Relaxed structures: MoNi3

Superlattices of MoNi3 and SnNi3 were built with (010) interfaces. Each has n planes of Mo and then n of Sn, and n was varied. Each stands free: its atoms and lattice relaxed, so the two kinds of layer share one in-plane lattice. The two pure crystals are given unstrained, in the same structure.

SnMoNi6 (Pmm2), 1 + 1 superlattice, relaxed in r2SCAN (VASP):
{"group": "Pmm2", "cell": {"a": 4.212, "b": 5.12, "c": 4.463}, "sites": [["Mo", "1a", 0, 0, 0.3378], ["Ni", "1b", 0, 0.5, 0.3146], ["Ni", "1c", 0.5, 0, 0.6687], ["Ni", "2g", 0, 0.2434, 0.8428], ["Ni", "2h", 0.5, 0.2414, 0.1654], ["Sn", "1d", 0.5, 0.5, 0.6625]]}

SnMoNi6 (Pmm2), 1 + 1 superlattice, relaxed in LDA (SIESTA):
{"group": "Pmm2", "cell": {"a": 4.155, "b": 5.071, "c": 4.414}, "sites": [["Mo", "1a", 0, 0, 0.3379], ["Ni", "1b", 0, 0.5, 0.3128], ["Ni", "1c", 0.5, 0, 0.6683], ["Ni", "2g", 0, 0.2418, 0.8433], ["Ni", "2h", 0.5, 0.2404, 0.1658], ["Sn", "1d", 0.5, 0.5, 0.6628]]}

SnMoNi6 (P21/m), 2 + 2 superlattice, relaxed in LDA (SIESTA):
{"group": "P2_1/m", "cell": {"a": 4.413, "b": 4.147, "c": 10.18, "beta": 90.29}, "sites": [["Mo", "2e", 0.3388, 0.25, 0.379], ["Ni", "2e", 0.1608, 0.75, 0.4988], ["Ni", "2e", 0.1624, 0.75, 0.2587], ["Ni", "2e", 0.1631, 0.75, 0.7402], ["Ni", "2e", 0.1633, 0.75, 0.0002], ["Ni", "2e", 0.309, 0.25, 0.134], ["Ni", "2e", 0.3364, 0.25, 0.6181], ["Sn", "2e", 0.3356, 0.25, 0.8731]]}

SnNi3 (Pmmn), relaxed in PBEsol (VASP):
{"group": "Pmmn", "origin": 2, "cell": {"a": 4.209, "b": 5.26, "c": 4.489}, "sites": [["Ni", "2b", 0.25, 0.75, 0.6952], ["Ni", "4e", 0.25, 0.0022, 0.1679], ["Sn", "2a", 0.25, 0.25, 0.6694]]}

SnNi3 (Pmmn), relaxed in LDA (SIESTA):
{"group": "Pmmn", "origin": 2, "cell": {"a": 4.177, "b": 5.228, "c": 4.455}, "sites": [["Ni", "2b", 0.25, 0.75, 0.6967], ["Ni", "4e", 0.25, 0.0019, 0.1677], ["Sn", "2a", 0.25, 0.25, 0.669]]}
